Relaxed structures: Ca2CrO4

Shear strain was applied to Ca2CrO4 between [110] and [001]. The strain is the decrease of the right angle between them, in hundredths of a radian. Only the atoms relaxed in the strained cells.

Ca2CrO4 (I4/mmm), spin-polarized, unstable to distortion according to a learned potential, relaxed in optPBE-vdW (VASP):
{"group": "I4/mmm", "cell": {"a": 3.716, "c": 12.097}, "sites": [["Ca", "4e", 0, 0, 0.3524], ["Cr", "2a", 0, 0, 0], ["O", "4c", 0, 0.5, 0], ["O", "4e", 0, 0, 0.1642]]}

Ca2CrO4 (I4/mmm), +1.5% shear strain between [110] and [001], spin-polarized, relaxed in r2SCAN (VASP):
{"group": "C2/m", "cell": {"a": 5.222, "b": 5.222, "c": 6.519, "beta": 112.75}, "sites": [["Ca", "4i", 0.1473, 0.5, 0.2952], ["Cr", "2a", 0, 0, 0], ["O", "4e", 0.25, 0.25, 0], ["O", "4i", 0.1611, 0, 0.3275]]}

Ca2CrO4 (I4/mmm), +1.5% shear strain between [110] and [001], spin-polarized, relaxed in PBEsol (VASP):
{"group": "C2/m", "cell": {"a": 5.181, "b": 5.181, "c": 6.463, "beta": 112.77}, "sites": [["Ca", "4i", 0.1471, 0.5, 0.2947], ["Cr", "2a", 0, 0, 0], ["O", "4e", 0.25, 0.25, 0], ["O", "4i", 0.1613, 0, 0.3281]]}

Ca2CrO4 (I4/mmm), +1.5% shear strain between [110] and [001], spin-polarized, relaxed in optPBE-vdW (VASP):
{"group": "C2/m", "cell": {"a": 5.255, "b": 5.255, "c": 6.559, "beta": 112.75}, "sites": [["Ca", "4i", 0.1473, 0.5, 0.2952], ["Cr", "2a", 0, 0, 0], ["O", "4e", 0.25, 0.25, 0], ["O", "4i", 0.1616, 0, 0.3285]]}

Ca2CrO4 (I4/mmm), +3% shear strain between [110] and [001], spin-polarized, relaxed in r2SCAN (VASP):
{"group": "C2/m", "cell": {"a": 5.222, "b": 5.222, "c": 6.483, "beta": 112.02}, "sites": [["Ca", "4i", 0.147, 0.5, 0.2953], ["Cr", "2a", 0, 0, 0], ["O", "4e", 0.25, 0.25, 0], ["O", "4i", 0.1584, 0, 0.3275]]}

Ca2CrO4 (I4/mmm), +3% shear strain between [110] and [001], spin-polarized, relaxed in PBEsol (VASP):
{"group": "C2/m", "cell": {"a": 5.181, "b": 5.181, "c": 6.427, "beta": 112.04}, "sites": [["Ca", "4i", 0.1469, 0.5, 0.2948], ["Cr", "2a", 0, 0, 0], ["O", "4e", 0.25, 0.25, 0], ["O", "4i", 0.1587, 0, 0.3281]]}

Ca2CrO4 (I4/mmm), +3% shear strain between [110] and [001], spin-polarized, relaxed in optPBE-vdW (VASP):
{"group": "C2/m", "cell": {"a": 5.255, "b": 5.255, "c": 6.523, "beta": 112.03}, "sites": [["Ca", "4i", 0.1469, 0.5, 0.2952], ["Cr", "2a", 0, 0, 0], ["O", "4e", 0.25, 0.25, 0], ["O", "4i", 0.159, 0, 0.3285]]}

Ca2CrO4 (I4/mmm), +4.5% shear strain between [110] and [001], spin-polarized, relaxed in r2SCAN (VASP):
{"group": "C2/m", "cell": {"a": 5.223, "b": 5.222, "c": 6.448, "beta": 111.29}, "sites": [["Ca", "4i", 0.1468, 0.5, 0.2954], ["Cr", "2a", 0, 0, 0], ["O", "4e", 0.25, 0.25, 0], ["O", "4i", 0.1557, 0, 0.3276]]}

Ca2CrO4 (I4/mmm), +4.5% shear strain between [110] and [001], spin-polarized, relaxed in PBEsol (VASP):
{"group": "C2/m", "cell": {"a": 5.182, "b": 5.181, "c": 6.392, "beta": 111.31}, "sites": [["Ca", "4i", 0.1466, 0.5, 0.2949], ["Cr", "2a", 0, 0, 0], ["O", "4e", 0.25, 0.25, 0], ["O", "4i", 0.156, 0, 0.3282]]}

Ca2CrO4 (I4/mmm), +4.5% shear strain between [110] and [001], spin-polarized, relaxed in optPBE-vdW (VASP):
{"group": "C2/m", "cell": {"a": 5.256, "b": 5.255, "c": 6.487, "beta": 111.3}, "sites": [["Ca", "4i", 0.1466, 0.5, 0.2953], ["Cr", "2a", 0, 0, 0], ["O", "4e", 0.25, 0.25, 0], ["O", "4i", 0.1565, 0, 0.3285]]}
